Relaxed structures: ZrTi3O8

In ZrTi3O8, every Ti atom was replaced by Si, Ge or Hf. Each began in the structure of ZrTi3O8, and the atoms and the lattice relaxed within its symmetry.

ZrSi3O8 (P-4m2), relaxed in PBE (Quantum ESPRESSO):
{"group": "P-4m2", "cell": {"a": 3.624, "c": 9.308}, "sites": [["O", "2e", 0, 0, 0.2388], ["O", "2f", 0.5, 0.5, 0.3113], ["O", "2g", 0, 0.5, 0.0864], ["O", "2g", 0, 0.5, 0.4646], ["Si", "1c", 0.5, 0.5, 0.5], ["Si", "2g", 0, 0.5, 0.2775], ["Zr", "1a", 0, 0, 0]]}

ZrGe3O8 (P-4m2), relaxed in PBE (Quantum ESPRESSO):
{"group": "P-4m2", "cell": {"a": 3.804, "c": 9.79}, "sites": [["Ge", "1c", 0.5, 0.5, 0.5], ["Ge", "2g", 0, 0.5, 0.2687], ["O", "2e", 0, 0, 0.2234], ["O", "2f", 0.5, 0.5, 0.3071], ["O", "2g", 0, 0.5, 0.0724], ["O", "2g", 0, 0.5, 0.4605], ["Zr", "1a", 0, 0, 0]]}

ZrHf3O8 (P-4m2), relaxed in PBE (Quantum ESPRESSO):
{"group": "P-4m2", "cell": {"a": 4.01, "c": 10.65}, "sites": [["Hf", "1c", 0.5, 0.5, 0.5], ["Hf", "2g", 0, 0.5, 0.2514], ["O", "2e", 0, 0, 0.2037], ["O", "2f", 0.5, 0.5, 0.2991], ["O", "2g", 0, 0.5, 0.0506], ["O", "2g", 0, 0.5, 0.4522], ["Zr", "1a", 0, 0, 0]]}

ZrHf3O8 (P-4m2), held on the lattice of ZrTi3O8, relaxed in PBE (Quantum ESPRESSO):
{"group": "P-4m2", "cell": {"a": 3.853, "c": 9.977}, "sites": [["Hf", "1c", 0.5, 0.5, 0.5], ["Hf", "2g", 0, 0.5, 0.2514], ["O", "2e", 0, 0, 0.2094], ["O", "2f", 0.5, 0.5, 0.2931], ["O", "2g", 0, 0.5, 0.0448], ["O", "2g", 0, 0.5, 0.4583], ["Zr", "1a", 0, 0, 0]]}
